Relaxed structures: Hg2Zn2Se3Te

One point defect at a time was put into Hg2Zn2Se3Te: Zn-on-Se antisite (next to 4 Zn); Se-on-Te antisite. The perfect cell has 32 atoms. Its lattice was held, and the atoms relaxed.

Hg2Zn2Se3Te (P-4m2), relaxed in r2SCAN+D4:
{"group": "P-4m2", "cell": {"a": 4.222, "c": 12.093}, "sites": [["Hg", "2g", 0, 0.5, 0.6503], ["Se", "1a", 0, 0, 0], ["Se", "2f", 0.5, 0.5, 0.2152], ["Te", "1d", 0, 0, 0.5], ["Zn", "2g", 0, 0.5, 0.1082]]}

A neutral Zn-on-Se antisite (next to 4 Zn) in Hg2Zn2Se3Te (P-4m2), 32-atom cell, spin-polarized, relaxed in r2SCAN:
{"group": "I-4m2", "cell": {"a": 8.477, "c": 24.286}, "sites": [["Hg", "8i", 0, 0.2488, 0.8252], ["Hg", "8i", 0, 0.2505, 0.3251], ["Se", "2b", 0, 0, 0.5], ["Se", "4f", 0, 0.5, 0.5038], ["Se", "16j", 0.2467, 0.2503, 0.1068], ["Te", "2c", 0, 0.5, 0.25], ["Te", "2d", 0, 0.5, 0.75], ["Te", "4e", 0, 0, 0.2501], ["Zn", "2a", 0, 0, 0], ["Zn", "8i", 0, 0.2459, 0.5555], ["Zn", "8i", 0, 0.2626, 0.0521]]}

A neutral Zn-on-Se antisite (next to 4 Zn) in Hg2Zn2Se3Te (P-4m2), 32-atom cell, spin-polarized, relaxed in PBEsol:
{"group": "I-4m2", "cell": {"a": 8.421, "c": 24.097}, "sites": [["Hg", "8i", 0, 0.2486, 0.8249], ["Hg", "8i", 0, 0.2509, 0.3251], ["Se", "2b", 0, 0, 0.5], ["Se", "4f", 0, 0.5, 0.504], ["Se", "16j", 0.2466, 0.25, 0.1073], ["Te", "2c", 0, 0.5, 0.25], ["Te", "2d", 0, 0.5, 0.75], ["Te", "4e", 0, 0, 0.2504], ["Zn", "2a", 0, 0, 0], ["Zn", "8i", 0, 0.2458, 0.5558], ["Zn", "8i", 0, 0.2625, 0.0523]]}

A neutral Zn-on-Se antisite (next to 4 Zn) in Hg2Zn2Se3Te (P-4m2), 32-atom cell, spin-polarized, relaxed in r2SCAN+D4:
{"group": "I-4m2", "cell": {"a": 8.443, "c": 24.187}, "sites": [["Hg", "8i", 0, 0.2487, 0.8253], ["Hg", "8i", 0, 0.2507, 0.3253], ["Se", "2b", 0, 0, 0.5], ["Se", "4f", 0, 0.5, 0.504], ["Se", "16j", 0.2464, 0.2502, 0.1066], ["Te", "2c", 0, 0.5, 0.25], ["Te", "2d", 0, 0.5, 0.75], ["Te", "4e", 0, 0, 0.2502], ["Zn", "2a", 0, 0, 0], ["Zn", "8i", 0, 0.2458, 0.5556], ["Zn", "8i", 0, 0.2621, 0.0517]]}

A neutral Se-on-Te antisite in Hg2Zn2Se3Te (P-4m2), 32-atom cell, relaxed in r2SCAN:
{"group": "I-4m2", "cell": {"a": 8.477, "c": 24.286}, "sites": [["Hg", "8i", 0, 0.2427, 0.071], ["Hg", "8i", 0, 0.2488, 0.576], ["Se", "2a", 0, 0, 0], ["Se", "2c", 0, 0.5, 0.25], ["Se", "2d", 0, 0.5, 0.75], ["Se", "4e", 0, 0, 0.2517], ["Se", "16j", 0.2462, 0.2481, 0.1412], ["Te", "2b", 0, 0, 0.5], ["Te", "4f", 0, 0.5, 0.5009], ["Zn", "8i", 0, 0.2488, 0.8039], ["Zn", "8i", 0, 0.2522, 0.3055]]}

A neutral Se-on-Te antisite in Hg2Zn2Se3Te (P-4m2), 32-atom cell, relaxed in PBEsol:
{"group": "I-4m2", "cell": {"a": 8.421, "c": 24.097}, "sites": [["Hg", "8i", 0, 0.2509, 0.3259], ["Hg", "8i", 0, 0.2577, 0.8208], ["Se", "2a", 0, 0, 0], ["Se", "2b", 0, 0, 0.5], ["Se", "2d", 0, 0.5, 0.75], ["Se", "4f", 0, 0.5, 0.0017], ["Se", "16j", 0.2461, 0.2518, 0.8908], ["Te", "2c", 0, 0.5, 0.25], ["Te", "4e", 0, 0, 0.2508], ["Zn", "8i", 0, 0.2478, 0.0557], ["Zn", "8i", 0, 0.2512, 0.5541]]}

A neutral Se-on-Te antisite in Hg2Zn2Se3Te (P-4m2), 32-atom cell, relaxed in r2SCAN+D4:
{"group": "I-4m2", "cell": {"a": 8.443, "c": 24.187}, "sites": [["Hg", "8i", 0, 0.2512, 0.3261], ["Hg", "8i", 0, 0.2573, 0.821], ["Se", "2a", 0, 0, 0], ["Se", "2b", 0, 0, 0.5], ["Se", "2d", 0, 0.5, 0.75], ["Se", "4f", 0, 0.5, 0.0018], ["Se", "16j", 0.246, 0.2519, 0.8913], ["Te", "2c", 0, 0.5, 0.25], ["Te", "4e", 0, 0, 0.2509], ["Zn", "8i", 0, 0.2477, 0.0555], ["Zn", "8i", 0, 0.2513, 0.5538]]}
